Cu4Cd2SiGeS8 (Pm)

Cu4Cd2SiGeS8 was derived from Cu2CdSiS4 (Pmn21) by replacing 50% of the Si by Ge in an ordered pattern.

Method
Structure relaxed by HSE06 in our DFT code. Relaxed separately: r2SCAN (our DFT code) and the machine-learned potential PET-OMat-S.

Computing times, on virtual CPUs of a shared AMD EPYC server
Method | k-points | One run
HSE06 (our DFT code) | 3×3×3 | 1.8 min on 2 CPUs
r2SCAN (our DFT code) | 4×4×4 | 2.5 min on 1 CPU
r2SCAN+D3(BJ)-ATM (our DFT code) | 4×4×4 | 2.1 min on 1 CPU
DD-r2SCANH (VASP) | 2×2×3 | not given
PET-OMat-S | n/a | under 1 s on 1 CPU
One run is the wall time to compute the 16-atom cell from scratch, at fixed geometry with those k-points, plus any analysis of its bands, orbitals and charges, which differs between methods. One run of DD-r2SCANH (VASP) leaves out the run for its permittivity. Semilocal runs correct the energies, forces and stresses of HSE06 (our DFT code) for a coarse k-mesh, and a single run's time leaves them out.

The formation energy's elemental references include the S8 molecule. The HSE06 k-mesh is coarse, which can put its gap about 0.05 eV off.

Properties
Property | Method and value
Band gap (eV) | HSE06 gives 1.99, r2SCAN gives 1.07
Formation energy (eV/atom) | HSE06 gives −0.605, r2SCAN gives −0.600, PET-OMat-S gives −0.469
Volume per atom (Å³) | HSE06 gives 19.82, r2SCAN gives 19.45, PET-OMat-S gives 19.91
Bulk modulus (GPa) | PET-OMat-S gives 70
Harmonic-mean electron mass (m_e) | r2SCAN gives 0.196
Harmonic-mean hole mass (m_e) | r2SCAN gives 0.60

In HSE06 the gap is direct.

Stability
At 0 K, HSE06 finds no imaginary vibration at the zone centre.

Structure
The crystal is monoclinic (Pm). Its primitive cell in extended XYZ format, in Å:
16
Lattice="7.6893 0 0 0 6.5499 0.0051 0 0.005 6.2957" pbc="T T T"
Ge 0 2.101 0.034
Si 3.845 4.451 3.2
S 0 4.252 0.632
S 3.845 2.39 3.783
S 0 1.939 4.102
S 3.845 4.601 1.061
S 1.778 1.029 0.843
S 2.138 5.483 3.983
S 5.911 1.029 0.843
S 5.551 5.483 3.983
Cu 1.929 5.4 0.012
Cu 1.954 1.14 3.152
Cu 5.761 5.4 0.012
Cu 5.735 1.14 3.152
Cd 0 4.302 3.181
Cd 3.845 2.285 0.032

Cd has 4 S at 2.53 to 2.57 Å; Si has 4 S at 2.14 Å; Cu has 4 S at 2.31 to 2.36 Å.